Relaxed structures: BaCuSb

Biaxial strain was applied to BaCuSb in the (10-10) plane. Positive strain is tensile. The atoms and the rest of the lattice relaxed, so that the only stress is the imposed one.

BaCuSb (P63/mmc), relaxed in MS1 (VASP):
{"group": "P6_3/mmc", "cell": {"a": 4.569, "c": 9.645}, "sites": [["Ba", "2a", 0, 0, 0], ["Cu", "2c", "1/3", "2/3", 0.25], ["Sb", "2d", "1/3", "2/3", 0.75]]}

BaCuSb (P63/mmc), +0.5% biaxial strain in the (10-10) plane, relaxed in PBEsol (VASP):
{"group": "Cmcm", "cell": {"a": 4.568, "b": 7.845, "c": 9.457}, "sites": [["Ba", "4a", 0, 0, 0], ["Cu", "4c", 0, 0.3319, 0.75], ["Sb", "4c", 0, 0.3341, 0.25]]}

BaCuSb (P63/mmc), +1% biaxial strain in the (10-10) plane, relaxed in PBEsol (VASP):
{"group": "Cmcm", "cell": {"a": 4.591, "b": 7.816, "c": 9.504}, "sites": [["Ba", "4a", 0, 0, 0], ["Cu", "4c", 0, 0.3305, 0.75], ["Sb", "4c", 0, 0.3348, 0.25]]}

BaCuSb (P63/mmc), +1.5% biaxial strain in the (10-10) plane, relaxed in PBEsol (VASP) (doubtful):
{"group": "Cmcm", "cell": {"a": 4.613, "b": 7.794, "c": 9.551}, "sites": [["Ba", "4a", 0, 0, 0], ["Cu", "4c", 0, 0.3294, 0.75], ["Sb", "4c", 0, 0.3354, 0.25]]}

BaCuSb (P63/mmc), +1.5% biaxial strain in the (10-10) plane, relaxed in r2SCAN (GPAW):
{"group": "Cmcm", "cell": {"a": 4.669, "b": 7.907, "c": 9.759}, "sites": [["Ba", "4a", 0, 0, 0], ["Cu", "4c", 0, 0.3305, 0.75], ["Sb", "4c", 0, 0.3351, 0.25]]}

BaCuSb (P63/mmc), +1.5% biaxial strain in the (10-10) plane, relaxed in MS1 (VASP):
{"group": "Cmcm", "cell": {"a": 4.638, "b": 7.843, "c": 9.789}, "sites": [["Ba", "4a", 0, 0, 0], ["Cu", "4c", 0, 0.3305, 0.75], ["Sb", "4c", 0, 0.3347, 0.25]]}

BaCuSb (P63/mmc), +1.5% biaxial strain in the (10-10) plane, other dimensions held, relaxed in PBEsol (VASP):
{"group": "Cmcm", "cell": {"a": 4.613, "b": 7.873, "c": 9.551}, "sites": [["Ba", "4a", 0, 0, 0], ["Cu", "4c", 0, 0.331, 0.75], ["Sb", "4c", 0, 0.3346, 0.25]]}
